Relaxed structures: HfFeIr2Co2Ga2

In HfFeIr2Co2Ga2, a fraction x of the Co atoms was replaced by Ni. Every composition used one cell of 16 atoms with 4 of these sites, and the atoms and the lattice relaxed.

HfFeIr2Ni2Ga2 (P-4m2), spin-polarized, relaxed in PBEsol (VASP):
{"group": "P-4m2", "cell": {"a": 3.962, "c": 6.844}, "sites": [["Fe", "1c", 0.5, 0.5, 0.5], ["Ga", "1b", 0.5, 0.5, 0], ["Ga", "1d", 0, 0, 0.5], ["Hf", "1a", 0, 0, 0], ["Ir", "2g", 0, 0.5, 0.2631], ["Ni", "2g", 0, 0.5, 0.7259]]}
